Relaxed structures: MgBe2SeS2

A uniaxial stress strained MgBe2SeS2 along [001]. Positive strain is tensile. Indices refer to the conventional cell of the ordered crystal (Cc). The atoms and the rest of the lattice relaxed, so that the only stress is the imposed one.

MgBe2SeS2 (Cc), relaxed in HSE06 (our DFT code):
{"group": "Cc", "cell": {"a": 6.319, "b": 11.206, "c": 6.34, "beta": 108.37}, "sites": [["Be", "4a", 0.0002, 0.2513, 0.4895], ["Be", "4a", 0.009, 0.4094, 0.002], ["Mg", "4a", 0.4845, 0.4128, 0.4927], ["S", "4a", 0.356, 0.397, 0.094], ["S", "4a", 0.3615, 0.2324, 0.6291], ["Se", "4a", 0.4061, 0.0813, 0.1304]]}

MgBe2SeS2 (Cc), relaxed in SG4 (VASP):
{"group": "Cc", "cell": {"a": 6.277, "b": 11.172, "c": 6.294, "beta": 108.28}, "sites": [["Be", "4a", 0.0009, 0.2518, 0.4885], ["Be", "4a", 0.0089, 0.4094, 0.0018], ["Mg", "4a", 0.4834, 0.4129, 0.4942], ["S", "4a", 0.356, 0.3957, 0.0935], ["S", "4a", 0.3607, 0.2314, 0.6293], ["Se", "4a", 0.4072, 0.0809, 0.1302]]}

MgBe2SeS2 (Cc), relaxed in r2SCAN+D4 (VASP):
{"group": "Cc", "cell": {"a": 6.314, "b": 11.189, "c": 6.335, "beta": 108.39}, "sites": [["Be", "4a", 0.0004, 0.2511, 0.4896], ["Be", "4a", 0.0088, 0.4094, 0.0021], ["Mg", "4a", 0.4847, 0.413, 0.4924], ["S", "4a", 0.3567, 0.3977, 0.0946], ["S", "4a", 0.362, 0.2331, 0.6289], ["Se", "4a", 0.4046, 0.0814, 0.13]]}

MgBe2SeS2 (Cc), relaxed in PBE0-1/3+SOC (our DFT code):
{"group": "Cc", "cell": {"a": 6.308, "b": 11.187, "c": 6.328, "beta": 108.36}, "sites": [["Be", "4a", 0.0002, 0.2513, 0.4894], ["Be", "4a", 0.0089, 0.4095, 0.0019], ["Mg", "4a", 0.4845, 0.4128, 0.4927], ["S", "4a", 0.3562, 0.3971, 0.0942], ["S", "4a", 0.3616, 0.2325, 0.629], ["Se", "4a", 0.4059, 0.0813, 0.1303]]}

MgBe2SeS2 (Cc), -2.4% uniaxial strain along [001], relaxed in HSE06 (our DFT code):
{"group": "Cc", "cell": {"a": 6.297, "b": 11.31, "c": 6.188, "beta": 107.23}, "sites": [["Be", "4a", 0.0004, 0.2513, 0.5113], ["Be", "4a", 0.4901, 0.0903, 0.4974], ["Mg", "4a", 0.0142, 0.0872, 0.0027], ["S", "4a", 0.1398, 0.2682, 0.8731], ["S", "4a", 0.1442, 0.1031, 0.4069], ["Se", "4a", 0.094, 0.4187, 0.3709]]}

MgBe2SeS2 (Cc), -2.4% uniaxial strain along [001], relaxed in PBEsol (our DFT code):
{"group": "Cc", "cell": {"a": 6.271, "b": 11.298, "c": 6.161, "beta": 107.13}, "sites": [["Be", "4a", 0.4902, 0.0902, 0.4975], ["Be", "4a", 0.4998, 0.2483, 0.0118], ["Mg", "4a", 0.0146, 0.0871, 0.0014], ["S", "4a", 0.1407, 0.269, 0.8731], ["S", "4a", 0.1444, 0.1039, 0.4074], ["Se", "4a", 0.093, 0.4189, 0.3712]]}

MgBe2SeS2 (Cc), -2.4% uniaxial strain along [001], relaxed in r2SCAN (our DFT code):
{"group": "Cc", "cell": {"a": 6.311, "b": 11.333, "c": 6.203, "beta": 107.22}, "sites": [["Be", "4a", 0.0006, 0.2512, 0.5112], ["Be", "4a", 0.4901, 0.0903, 0.4976], ["Mg", "4a", 0.0139, 0.0871, 0.0029], ["S", "4a", 0.1394, 0.2678, 0.8732], ["S", "4a", 0.1438, 0.1026, 0.4064], ["Se", "4a", 0.095, 0.4186, 0.3712]]}

MgBe2SeS2 (Cc), -2.4% uniaxial strain along [001], relaxed in SG4 (VASP):
{"group": "Cc", "cell": {"a": 6.25, "b": 11.288, "c": 6.144, "beta": 107.06}, "sites": [["Be", "4a", 0.49, 0.0902, 0.4974], ["Be", "4a", 0.4995, 0.2482, 0.0121], ["Mg", "4a", 0.0156, 0.0871, 0.0008], ["S", "4a", 0.1408, 0.2693, 0.8732], ["S", "4a", 0.1441, 0.1042, 0.4074], ["Se", "4a", 0.0928, 0.419, 0.3715]]}

MgBe2SeS2 (Cc), -2.4% uniaxial strain along [001], relaxed in r2SCAN+D4 (VASP):
{"group": "Cc", "cell": {"a": 6.29, "b": 11.298, "c": 6.183, "beta": 107.21}, "sites": [["Be", "4a", 0.0003, 0.2511, 0.5112], ["Be", "4a", 0.4902, 0.0903, 0.4974], ["Mg", "4a", 0.014, 0.087, 0.0029], ["S", "4a", 0.1394, 0.2676, 0.8733], ["S", "4a", 0.1435, 0.1024, 0.4062], ["Se", "4a", 0.0954, 0.4186, 0.3714]]}

MgBe2SeS2 (Cc), -2.4% uniaxial strain along [001], relaxed in PBE0-1/3+SOC (our DFT code):
{"group": "Cc", "cell": {"a": 6.286, "b": 11.292, "c": 6.177, "beta": 107.22}, "sites": [["Be", "4a", 0.0004, 0.2514, 0.5114], ["Be", "4a", 0.4902, 0.0902, 0.4975], ["Mg", "4a", 0.0142, 0.0872, 0.0027], ["S", "4a", 0.1398, 0.2681, 0.8732], ["S", "4a", 0.144, 0.103, 0.4067], ["Se", "4a", 0.0942, 0.4187, 0.371]]}

MgBe2SeS2 (Cc), -1.2% uniaxial strain along [001], relaxed in HSE06 (our DFT code):
{"group": "Cc", "cell": {"a": 6.309, "b": 11.256, "c": 6.264, "beta": 107.81}, "sites": [["Be", "4a", 0.0001, 0.2513, 0.511], ["Be", "4a", 0.4906, 0.0904, 0.4978], ["Mg", "4a", 0.0148, 0.0872, 0.0051], ["S", "4a", 0.1392, 0.2679, 0.872], ["S", "4a", 0.1441, 0.103, 0.4064], ["Se", "4a", 0.094, 0.4187, 0.3702]]}

MgBe2SeS2 (Cc), -1.2% uniaxial strain along [001], relaxed in PBEsol (our DFT code):
{"group": "Cc", "cell": {"a": 6.284, "b": 11.24, "c": 6.237, "beta": 107.74}, "sites": [["Be", "4a", 0.4907, 0.0904, 0.4979], ["Be", "4a", 0.4996, 0.2483, 0.0115], ["Mg", "4a", 0.0151, 0.0871, 0.0038], ["S", "4a", 0.14, 0.2687, 0.8719], ["S", "4a", 0.1444, 0.1039, 0.4069], ["Se", "4a", 0.093, 0.419, 0.3704]]}

MgBe2SeS2 (Cc), -1.2% uniaxial strain along [001], relaxed in r2SCAN (our DFT code):
{"group": "Cc", "cell": {"a": 6.324, "b": 11.278, "c": 6.279, "beta": 107.82}, "sites": [["Be", "4a", 0.0003, 0.2512, 0.5108], ["Be", "4a", 0.4906, 0.0904, 0.4979], ["Mg", "4a", 0.0145, 0.0871, 0.0052], ["S", "4a", 0.1388, 0.2675, 0.8722], ["S", "4a", 0.1437, 0.1026, 0.4059], ["Se", "4a", 0.0949, 0.4186, 0.3705]]}

MgBe2SeS2 (Cc), -1.2% uniaxial strain along [001], relaxed in SG4 (VASP):
{"group": "Cc", "cell": {"a": 6.265, "b": 11.228, "c": 6.219, "beta": 107.69}, "sites": [["Be", "4a", 0.4905, 0.0904, 0.4978], ["Be", "4a", 0.4993, 0.2482, 0.0118], ["Mg", "4a", 0.016, 0.087, 0.0033], ["S", "4a", 0.1401, 0.2689, 0.8719], ["S", "4a", 0.1441, 0.1043, 0.4069], ["Se", "4a", 0.0928, 0.4191, 0.3706]]}

MgBe2SeS2 (Cc), -1.2% uniaxial strain along [001], relaxed in r2SCAN+D4 (VASP):
{"group": "Cc", "cell": {"a": 6.303, "b": 11.241, "c": 6.259, "beta": 107.82}, "sites": [["Be", "4a", 0.4907, 0.0905, 0.4977], ["Be", "4a", 0.4999, 0.2489, 0.0108], ["Mg", "4a", 0.0146, 0.087, 0.0053], ["S", "4a", 0.1387, 0.2672, 0.8721], ["S", "4a", 0.1434, 0.1024, 0.4058], ["Se", "4a", 0.0954, 0.4186, 0.3706]]}

MgBe2SeS2 (Cc), -1.2% uniaxial strain along [001], relaxed in PBE0-1/3+SOC (our DFT code):
{"group": "Cc", "cell": {"a": 6.298, "b": 11.238, "c": 6.252, "beta": 107.81}, "sites": [["Be", "4a", 0.0001, 0.2514, 0.511], ["Be", "4a", 0.4906, 0.0904, 0.4978], ["Mg", "4a", 0.0148, 0.0872, 0.005], ["S", "4a", 0.1391, 0.2678, 0.8721], ["S", "4a", 0.144, 0.103, 0.4063], ["Se", "4a", 0.0942, 0.4187, 0.3703]]}

MgBe2SeS2 (Cc), +1.2% uniaxial strain along [001], relaxed in HSE06 (our DFT code):
{"group": "Cc", "cell": {"a": 6.327, "b": 11.16, "c": 6.416, "beta": 108.89}, "sites": [["Be", "4a", 0.4915, 0.0907, 0.4982], ["Be", "4a", 0.4995, 0.2487, 0.01], ["Mg", "4a", 0.0163, 0.0872, 0.0096], ["S", "4a", 0.1378, 0.2673, 0.87], ["S", "4a", 0.1438, 0.103, 0.4056], ["Se", "4a", 0.0939, 0.4187, 0.369]]}

MgBe2SeS2 (Cc), +1.2% uniaxial strain along [001], relaxed in PBEsol (our DFT code):
{"group": "Cc", "cell": {"a": 6.304, "b": 11.137, "c": 6.388, "beta": 108.86}, "sites": [["Be", "4a", 0.0009, 0.2517, 0.4893], ["Be", "4a", 0.0083, 0.4093, 0.0016], ["Mg", "4a", 0.4834, 0.4129, 0.4914], ["S", "4a", 0.3559, 0.3961, 0.0939], ["S", "4a", 0.3615, 0.232, 0.6304], ["Se", "4a", 0.4072, 0.081, 0.1311]]}

MgBe2SeS2 (Cc), +1.2% uniaxial strain along [001], relaxed in r2SCAN (our DFT code):
{"group": "Cc", "cell": {"a": 6.343, "b": 11.18, "c": 6.432, "beta": 108.9}, "sites": [["Be", "4a", 0.4915, 0.0907, 0.4982], ["Be", "4a", 0.4995, 0.2488, 0.0098], ["Mg", "4a", 0.0159, 0.0871, 0.0096], ["S", "4a", 0.1375, 0.2668, 0.8703], ["S", "4a", 0.1435, 0.1025, 0.4051], ["Se", "4a", 0.0948, 0.4187, 0.3693]]}

MgBe2SeS2 (Cc), +1.2% uniaxial strain along [001], relaxed in SG4 (VASP):
{"group": "Cc", "cell": {"a": 6.286, "b": 11.122, "c": 6.37, "beta": 108.84}, "sites": [["Be", "4a", 0.0012, 0.2518, 0.4889], ["Be", "4a", 0.0084, 0.4092, 0.0015], ["Mg", "4a", 0.4826, 0.4129, 0.4918], ["S", "4a", 0.3562, 0.3958, 0.0939], ["S", "4a", 0.3615, 0.2318, 0.6304], ["Se", "4a", 0.4073, 0.0808, 0.1309]]}

MgBe2SeS2 (Cc), +1.2% uniaxial strain along [001], relaxed in r2SCAN+D4 (VASP):
{"group": "Cc", "cell": {"a": 6.323, "b": 11.142, "c": 6.411, "beta": 108.93}, "sites": [["Be", "4a", 0.4916, 0.0907, 0.4982], ["Be", "4a", 0.4993, 0.2489, 0.0099], ["Mg", "4a", 0.0161, 0.0871, 0.0097], ["S", "4a", 0.1373, 0.2666, 0.8702], ["S", "4a", 0.1431, 0.1023, 0.4049], ["Se", "4a", 0.0953, 0.4186, 0.3694]]}

MgBe2SeS2 (Cc), +1.2% uniaxial strain along [001], relaxed in PBE0-1/3+SOC (our DFT code):
{"group": "Cc", "cell": {"a": 6.316, "b": 11.141, "c": 6.404, "beta": 108.88}, "sites": [["Be", "4a", 0.4916, 0.0907, 0.4983], ["Be", "4a", 0.4995, 0.2487, 0.0101], ["Mg", "4a", 0.0163, 0.0872, 0.0095], ["S", "4a", 0.1377, 0.2672, 0.8701], ["S", "4a", 0.1437, 0.1029, 0.4054], ["Se", "4a", 0.094, 0.4187, 0.3691]]}

MgBe2SeS2 (Cc), +2.4% uniaxial strain along [001], relaxed in HSE06 (our DFT code):
{"group": "Cc", "cell": {"a": 6.333, "b": 11.118, "c": 6.493, "beta": 109.38}, "sites": [["Be", "4a", 0.4919, 0.0908, 0.4983], ["Be", "4a", 0.4991, 0.2487, 0.0094], ["Mg", "4a", 0.0172, 0.0873, 0.0117], ["S", "4a", 0.1371, 0.267, 0.8691], ["S", "4a", 0.1436, 0.1029, 0.4053], ["Se", "4a", 0.0938, 0.4187, 0.3685]]}

MgBe2SeS2 (Cc), +2.4% uniaxial strain along [001], relaxed in PBEsol (our DFT code):
{"group": "Cc", "cell": {"a": 6.311, "b": 11.092, "c": 6.464, "beta": 109.38}, "sites": [["Be", "4a", 0.4922, 0.0909, 0.4986], ["Be", "4a", 0.4988, 0.2483, 0.0102], ["Mg", "4a", 0.0174, 0.0872, 0.0108], ["S", "4a", 0.1377, 0.2676, 0.8686], ["S", "4a", 0.1439, 0.1038, 0.4058], ["Se", "4a", 0.0927, 0.419, 0.3683]]}

MgBe2SeS2 (Cc), +2.4% uniaxial strain along [001], relaxed in r2SCAN (our DFT code):
{"group": "Cc", "cell": {"a": 6.349, "b": 11.138, "c": 6.508, "beta": 109.4}, "sites": [["Be", "4a", 0.492, 0.0908, 0.4983], ["Be", "4a", 0.4991, 0.2489, 0.0091], ["Mg", "4a", 0.0168, 0.0872, 0.0118], ["S", "4a", 0.1368, 0.2665, 0.8695], ["S", "4a", 0.1433, 0.1024, 0.4048], ["Se", "4a", 0.0948, 0.4187, 0.3689]]}

MgBe2SeS2 (Cc), +2.4% uniaxial strain along [001], relaxed in SG4 (VASP):
{"group": "Cc", "cell": {"a": 6.293, "b": 11.075, "c": 6.446, "beta": 109.37}, "sites": [["Be", "4a", 0.4921, 0.091, 0.4987], ["Be", "4a", 0.4986, 0.2482, 0.0106], ["Mg", "4a", 0.0182, 0.0871, 0.0105], ["S", "4a", 0.1376, 0.2678, 0.8685], ["S", "4a", 0.1436, 0.1042, 0.4057], ["Se", "4a", 0.0926, 0.4192, 0.3685]]}

MgBe2SeS2 (Cc), +2.4% uniaxial strain along [001], relaxed in r2SCAN+D4 (VASP):
{"group": "Cc", "cell": {"a": 6.33, "b": 11.099, "c": 6.488, "beta": 109.46}, "sites": [["Be", "4a", 0.492, 0.0909, 0.4983], ["Be", "4a", 0.499, 0.2489, 0.0095], ["Mg", "4a", 0.0169, 0.087, 0.0117], ["S", "4a", 0.1367, 0.2662, 0.8694], ["S", "4a", 0.1429, 0.1023, 0.4044], ["Se", "4a", 0.0952, 0.4187, 0.369]]}

MgBe2SeS2 (Cc), +2.4% uniaxial strain along [001], relaxed in PBE0-1/3+SOC (our DFT code):
{"group": "Cc", "cell": {"a": 6.322, "b": 11.099, "c": 6.48, "beta": 109.38}, "sites": [["Be", "4a", 0.492, 0.0908, 0.4984], ["Be", "4a", 0.4991, 0.2487, 0.0095], ["Mg", "4a", 0.0172, 0.0872, 0.0117], ["S", "4a", 0.1371, 0.2668, 0.8692], ["S", "4a", 0.1435, 0.1028, 0.4051], ["Se", "4a", 0.094, 0.4187, 0.3686]]}

MgBe2SeS2 (Cc), +2.4% uniaxial strain along [001], other dimensions held, relaxed in HSE06 (our DFT code):
{"group": "Cc", "cell": {"a": 6.334, "b": 11.206, "c": 6.492, "beta": 108.77}, "sites": [["Be", "4a", 0.4918, 0.0907, 0.4981], ["Be", "4a", 0.4992, 0.2488, 0.0091], ["Mg", "4a", 0.0171, 0.0875, 0.012], ["S", "4a", 0.1371, 0.2671, 0.8693], ["S", "4a", 0.1437, 0.1026, 0.4057], ["Se", "4a", 0.0939, 0.4186, 0.3682]]}

MgBe2SeS2 (Cc), +2.4% uniaxial strain along [001], other dimensions held, relaxed in PBEsol (our DFT code):
{"group": "Cc", "cell": {"a": 6.31, "b": 11.186, "c": 6.464, "beta": 108.72}, "sites": [["Be", "4a", 0.4921, 0.0907, 0.4983], ["Be", "4a", 0.4989, 0.2485, 0.0099], ["Mg", "4a", 0.0174, 0.0875, 0.0112], ["S", "4a", 0.1376, 0.2678, 0.8687], ["S", "4a", 0.144, 0.1035, 0.4063], ["Se", "4a", 0.0928, 0.4188, 0.368]]}

MgBe2SeS2 (Cc), +2.4% uniaxial strain along [001], other dimensions held, relaxed in r2SCAN (our DFT code):
{"group": "Cc", "cell": {"a": 6.35, "b": 11.227, "c": 6.508, "beta": 108.78}, "sites": [["Be", "4a", 0.4918, 0.0907, 0.4981], ["Be", "4a", 0.4992, 0.249, 0.0088], ["Mg", "4a", 0.0168, 0.0874, 0.012], ["S", "4a", 0.1368, 0.2666, 0.8696], ["S", "4a", 0.1434, 0.1022, 0.4052], ["Se", "4a", 0.0948, 0.4185, 0.3686]]}

MgBe2SeS2 (Cc), +2.4% uniaxial strain along [001], other dimensions held, relaxed in SG4 (VASP):
{"group": "Cc", "cell": {"a": 6.292, "b": 11.172, "c": 6.445, "beta": 108.69}, "sites": [["Be", "4a", 0.492, 0.0908, 0.4984], ["Be", "4a", 0.4986, 0.2483, 0.0103], ["Mg", "4a", 0.0183, 0.0875, 0.0109], ["S", "4a", 0.1375, 0.268, 0.8685], ["S", "4a", 0.1437, 0.1038, 0.4063], ["Se", "4a", 0.0927, 0.419, 0.3681]]}

MgBe2SeS2 (Cc), +2.4% uniaxial strain along [001], other dimensions held, relaxed in r2SCAN+D4 (VASP):
{"group": "Cc", "cell": {"a": 6.329, "b": 11.189, "c": 6.487, "beta": 108.8}, "sites": [["Be", "4a", 0.4919, 0.0907, 0.4981], ["Be", "4a", 0.499, 0.249, 0.0092], ["Mg", "4a", 0.0169, 0.0873, 0.012], ["S", "4a", 0.1366, 0.2664, 0.8695], ["S", "4a", 0.143, 0.102, 0.4049], ["Se", "4a", 0.0953, 0.4185, 0.3687]]}

MgBe2SeS2 (Cc), +2.4% uniaxial strain along [001], other dimensions held, relaxed in PBE0-1/3+SOC (our DFT code):
{"group": "Cc", "cell": {"a": 6.323, "b": 11.187, "c": 6.48, "beta": 108.77}, "sites": [["Be", "4a", 0.4919, 0.0907, 0.4982], ["Be", "4a", 0.4992, 0.2488, 0.0091], ["Mg", "4a", 0.0171, 0.0875, 0.0119], ["S", "4a", 0.137, 0.267, 0.8694], ["S", "4a", 0.1436, 0.1025, 0.4055], ["Se", "4a", 0.094, 0.4186, 0.3683]]}
